Orthorhombic SrYCoO4 from first principles

This crystal was derived from SrYCoO4 (I4mm) by rearranging the Sr and Y atoms into a pattern of space group Amm2.

The DFT code relaxed the cell in PBEsol, with the DFT code's soft PAW datasets, plane waves to 420 eV, Gaussian smearing of 0.1 eV. That geometry also served for r2SCAN. A copy was also relaxed with the machine-learned potential MACE-MPA-0.

Computing times, on virtual CPUs of a shared Intel Xeon (Granite Rapids) server
Method | k-points | One run
PBEsol | 6×6×6 | 1.8 min on 2 CPUs
r2SCAN | 6×6×6 | 2.5 min on 4 CPUs
MACE-MPA-0 | n/a | under 1 s on 1 CPU
One run is the wall time to compute the 14-atom cell from scratch, at fixed geometry with those k-points, plus any analysis of its bands, orbitals and charges, which differs between methods.

A machine-learned potential finds that this structure, once disturbed, distorts and gains at least 22 meV per atom. The density of states is a broadened average over interpolated bands, and can be 20% or more from the value at the Fermi level itself. The orbitals' densities at the program's own Fermi level add up to more than the PBEsol density of states. Two such values in three are over 10% too low, and some by half. PBEsol often misses the gap of magnetic compounds like this one. The spins were started parallel, and another order may lie lower.

{"space_group": "Cmmm (No. 65)", "abc_angstrom": [5.27, 11.792, 5.258], "angles": [90, 90, 90], "sites": [["O", "4j", 0, 0.161, 0.5], ["O", "4i", 0, 0.3303, 0], ["O", "8o", 0.2305, 0, 0.2295], ["Co", "2b", 0, 0.5, 0], ["Co", "2d", 0, 0, 0.5], ["Sr", "4j", 0, 0.3589, 0.5], ["Y", "4i", 0, 0.1365, 0]]}

At 0 K, MACE-MPA-0 finds it unstable, with imaginary vibration at the zone centre (down to 147i cm⁻¹). In PBEsol another ordering, of space group I4mm, lies 17 meV/atom lower.

Method | Formation energy (eV/atom) | Spin moment per atom (μB) | Volume per atom (Å³) | Density of states within 0.4 eV of E_F (states/eV per atom)
PBEsol | −2.487 | 0.03 | 11.67 | 0.36
MACE-MPA-0 | n/a | n/a | 12.65 | n/a
r2SCAN | n/a | 0.28 | n/a | 0.22

It has no band gap in PBEsol, and the states at the Fermi level are mainly Co d. The hybrid HSE06 in a DFT program has no result, as its electronic state failed the program's own checks.